Computed properties of Cs2Br2ClF3 (P3m1)

This crystal was derived from CsIF2 (P63/mmc) by replacing I by Br, then replacing 25% of the F by Cl in an ordered pattern.

Method
VASP relaxed the cell in HSE06, with PBE PAW potentials (F, Cl, Br, Cs_sv), a 520 eV cutoff, Gaussian smearing of 0.02 eV, 25% exact exchange screened at 0.2 1/Å, and energies, forces and stresses corrected to twice the k-points along each axis by r2SCAN's change. A copy was also relaxed with r2SCAN (VASP) and the machine-learned potential SevenNet-l3i5+D3(BJ).

Computing times, on virtual CPUs of a shared Intel Xeon server
Method | k-points | One run
HSE06 (VASP) | 5×5×2 | 6.2 min on 16 CPUs
r2SCAN (VASP) | 6×6×2 | 5 min on 2 CPUs
SCAN+rVV10 (VASP) | 6×6×2 | 9.7 min on 2 CPUs
r2SCAN+D4 (VASP) | 6×6×2 | 14 min on 1 CPU
DD-PBE0 (VASP) | 4×4×1 | 3 min on 2 CPUs
HSE06+BSE (VASP) | 6×6×2 | 18 min on 16 CPUs
SevenNet-l3i5+D3(BJ) | n/a | under 1 s on 1 CPU
One run is the wall time to compute the 8-atom cell from scratch, at fixed geometry with those k-points, plus any analysis of its bands, orbitals and charges, which differs between methods. One run of DD-PBE0 (VASP) leaves out the run for its permittivity. Semilocal runs correct the energies, forces and stresses of HSE06 (VASP) for a coarse k-mesh, and a single run's time leaves them out. The time of a method with +BSE in its name includes its semilocal bands and screening, but not the run whose gap it borrows.

The formation energy's elemental references include the Br2 molecule. The HSE06 k-mesh is coarse, which can put its gap about 0.05 eV off.

Structure
The crystal is trigonal (P3m1). Its primitive cell in POSCAR format:
Cs2Br2ClF3
1.0
5.0207 0 0
-2.5103 4.348 0
0 0 13.1958
Cl F Br Cs
1 3 2 2
Direct
0.3333 0.6667 0.1054
0.6667 0.3333 0.8915
0.6667 0.3333 0.5945
0.3333 0.6667 0.4342
0.3333 0.6667 0.281
0.6667 0.3333 0.7401
0 0 0.9562
0 0 0.4973

Properties
Property | Method and value
Band gap (eV) | HSE06 gives 4.41, r2SCAN gives 3.20
Formation energy (eV/atom) | HSE06 gives −1.655, r2SCAN gives −1.767, SevenNet-l3i5+D3(BJ) gives −1.716
Volume per atom (Å³) | HSE06 gives 36.01, r2SCAN gives 34.79, SevenNet-l3i5+D3(BJ) gives 34.19
Bulk modulus (GPa) | SevenNet-l3i5+D3(BJ) gives 10

In HSE06 the gap is direct; the valence edge is mainly Br p. The hybrid DD-PBE0 in the program VASP disagrees on the band gap, giving 7.06 eV. Excitons were added by the Bethe-Salpeter equation (HSE06+BSE, in VASP), on PBEsol bands moved rigidly to the gap of HSE06. In tests, such excitons' binding energies lay up to 35% above those of published calculations. The ions are held still. In a polar crystal their screening weakens the real binding, at times severalfold if it is well under 1 eV. In HSE06+BSE, the lowest direct exciton's binding energy is 3.46 eV. The binding energy counts from the smallest direct gap, and that exciton is dark or weak.

Stability
At 0 K, SevenNet-l3i5+D3(BJ) finds no imaginary vibration in a supercell of 32 atoms. Its HSE06 energy of mixing from CsBrF2 and CsBrCl2 in the P63/mmc structure is +8 meV/atom.